Relaxed structures: Al16GeP15

A second Ge atom was put on P sites at different distances from the first, in Ge-doped AlP. All runs used one cell of 32 atoms, in which the atoms and the lattice relaxed.

Al16GeP15 (I-43m), relaxed in PBE (GPAW):
{"group": "I-43m", "cell": {"a": 11.062}, "sites": [["Al", "8c", 0.1285, 0.1285, 0.1285], ["Al", "24g", 0.1241, 0.1241, 0.6253], ["Ge", "2a", 0, 0, 0], ["P", "6b", 0, 0, 0.5], ["P", "24g", 0, 0.2516, 0.7484]]}

Al8GeP7 (Cm), close pair, relaxed in PBE (GPAW):
{"group": "Cm", "cell": {"a": 11.332, "b": 15.8, "c": 9.477, "beta": 126.71}, "sites": [["Al", "2a", 0.0015, 0.5, 0], ["Al", "2a", 0.2317, 0, 0.4793], ["Al", "2a", 0.2523, 0.5, 0.5206], ["Al", "2a", 0.4624, 0.5, 0.0001], ["Al", "4b", 0.0048, 0.2458, 0], ["Al", "4b", 0.1146, 0.3744, 0.7439], ["Al", "4b", 0.1362, 0.1301, 0.7574], ["Al", "4b", 0.2496, 0.25, 0.5], ["Al", "4b", 0.3707, 0.3744, 0.2561], ["Al", "4b", 0.3788, 0.1301, 0.2426], ["Ge", "2a", 0.0366, 0, 0.7955], ["Ge", "2a", 0.2412, 0, 0.2044], ["P", "2a", 0.2555, 0.5, 0.2648], ["P", "2a", 0.4906, 0, 0.7351], ["P", "4b", 0.0009, 0.2491, 0.7475], ["P", "4b", 0.1249, 0.1263, 0.4976], ["P", "4b", 0.1273, 0.3737, 0.5024], ["P", "4b", 0.2534, 0.2491, 0.2525], ["P", "4b", 0.3635, 0.3703, 0], ["P", "4b", 0.3893, 0.1298, 0]]}

Al8GeP7 (P-4m2), far pair, relaxed in PBE (GPAW):
{"group": "P-4m2", "cell": {"a": 7.783, "c": 5.647}, "sites": [["Al", "4j", 0, 0.2479, 0.7546], ["Al", "4k", 0.2445, 0.5, 0.2638], ["Ge", "1b", 0.5, 0.5, 0], ["P", "1a", 0, 0, 0], ["P", "2g", 0, 0.5, 0], ["P", "4i", 0.2454, 0.2454, 0.5]]}
